Relaxed structures: KNiF3

The amount of Ba in KNiF3 was varied, by putting it in place of one K atom in cells of 40 and 20 atoms. In each cell the atoms and the lattice relaxed.

KNiF3 (Pm-3m), relaxed in AM05+U (VASP) (doubtful):
{"group": "Pm-3m", "cell": {"a": 3.926}, "sites": [["F", "3c", 0, 0.5, 0.5], ["K", "1a", 0, 0, 0], ["Ni", "1b", 0.5, 0.5, 0.5]]}

KNiF3 (Pm-3m), relaxed in r2SCAN (VASP) (doubtful):
{"group": "Pm-3m", "cell": {"a": 3.959}, "sites": [["F", "3c", 0, 0.5, 0.5], ["K", "1a", 0, 0, 0], ["Ni", "1b", 0.5, 0.5, 0.5]]}

KNiF3 (Pm-3m), relaxed in LDA (SIESTA) (doubtful):
{"group": "Pm-3m", "cell": {"a": 3.883}, "sites": [["F", "3c", 0, 0.5, 0.5], ["K", "1a", 0, 0, 0], ["Ni", "1b", 0.5, 0.5, 0.5]]}

Ba substituting for K in KNiF3 (Pm-3m), 12.5% Ba, spin-polarized, relaxed in PBEsol (GPAW) (doubtful):
{"group": "Pm-3m", "cell": {"a": 8.06}, "sites": [["Ba", "1a", 0, 0, 0], ["F", "12i", 0, 0.2442, 0.2442], ["F", "12j", 0.2484, 0.2484, 0.5], ["K", "1b", 0.5, 0.5, 0.5], ["K", "3c", 0, 0.5, 0.5], ["K", "3d", 0, 0, 0.5], ["Ni", "8g", 0.2518, 0.2518, 0.2518]]}

Ba substituting for K in KNiF3 (Pm-3m), 25% Ba, spin-polarized, relaxed in PBEsol (GPAW) (doubtful):
{"group": "Im-3m", "cell": {"a": 8.113}, "sites": [["Ba", "2a", 0, 0, 0], ["F", "24h", 0, 0.2447, 0.2447], ["K", "6b", 0, 0, 0.5], ["Ni", "8c", 0.25, 0.25, 0.25]]}

Ba substituting for K in KNiF3 (Pm-3m), 25% Ba, spin-polarized, relaxed in AM05+U (VASP) (doubtful):
{"group": "Im-3m", "cell": {"a": 8.091}, "sites": [["Ba", "2a", 0, 0, 0], ["F", "24h", 0, 0.2449, 0.2449], ["K", "6b", 0, 0, 0.5], ["Ni", "8c", 0.25, 0.25, 0.25]]}

Ba substituting for K in KNiF3 (Pm-3m), 25% Ba, spin-polarized, relaxed in r2SCAN (VASP) (doubtful):
{"group": "Im-3m", "cell": {"a": 8.13}, "sites": [["Ba", "2a", 0, 0, 0], ["F", "24h", 0, 0.2452, 0.2452], ["K", "6b", 0, 0, 0.5], ["Ni", "8c", 0.25, 0.25, 0.25]]}

Ba substituting for K in KNiF3 (Pm-3m), 25% Ba, spin-polarized, relaxed in LDA (SIESTA) (doubtful):
{"group": "Im-3m", "cell": {"a": 7.957}, "sites": [["Ba", "2a", 0, 0, 0], ["F", "24h", 0, 0.2452, 0.2452], ["K", "6b", 0, 0, 0.5], ["Ni", "8c", 0.25, 0.25, 0.25]]}
